Crystal record: Ti2VC3 (I4/mmm)

The starting structure is that of TiC (Fm-3m), with 1/3 of the Ti replaced by V in one ordered arrangement.

We optimised the atoms and lattice with plane-wave PBEsol in VASP, keeping the symmetry. For comparison we relaxed it with the machine-learned potential MACE-MPA-0.

Computing times, on virtual CPUs of a shared server
Method | k-points | One run
PBEsol (VASP) | 12×12×12 | 2.1 min on 1 CPU
SCAN (VASP) | 12×12×12 | 2.8 min on 2 CPUs
MACE-MPA-0 | n/a | under 1 s on 1 CPU
One run is the wall time to compute the 6-atom cell from scratch, at fixed geometry with those k-points, plus any analysis of its bands, orbitals and charges, which differs between methods.

The formation energy's elemental references include diamond-cubic C. The plasma energy is the unscreened one, from the bands' slopes on the Fermi surface, which was sampled on a fine grid of its own, and not on the k-mesh. It is not the plasmon's energy, which is shifted by transitions between bands. Among metals that have been measured, Drude fits to optical data mostly come within 10% of such values for simple and noble metals. They are up to about 40% lower for transition metals and their compounds, and lower still for strongly correlated ones. The mean over directions is a root mean square. The product ρλ of resistivity and mean free path follows from the Fermi surface alone, which was sampled on a fine grid of its own, and not on the k-mesh. It assumes one mean free path λ for all electrons, and gives neither ρ nor λ by itself. The smaller it is, the less resistivity a thin film's or wire's surfaces add. As a guide to real films it is rough: among metals that have been measured, fits to resistivity against thickness match it for some, and are larger for most, at times tenfold. The mean over directions is a harmonic one.

Method | Formation energy (eV/atom) | Volume per atom (Å³) | Drude plasma energy (mean over directions), in eV | Resistivity times mean free path, ρλ (mean over directions), in 10⁻¹⁶ Ω m²
PBEsol | −0.781 | 9.49 | 4.45 | 11.7
MACE-MPA-0 | −0.747 | 9.78 | n/a | n/a

It has no band gap in PBEsol, and the states at the Fermi level are mainly V d and Ti d.

At 0 K, PBEsol finds no imaginary vibration at the zone centre.

The crystal is tetragonal (I4/mmm). Its primitive cell in POSCAR format:
Ti2VC3
1.0
0 -2.9969 0
-2.9969 0 0
1.4985 -1.4985 -6.3381
C Ti V
3 2 1
Direct
0.8365 0.1635 0.3269
0.1635 0.8365 0.6731
0.5 0.5 0
0.3342 0.6658 0.3316
0.6658 0.3342 0.6684
0 0 0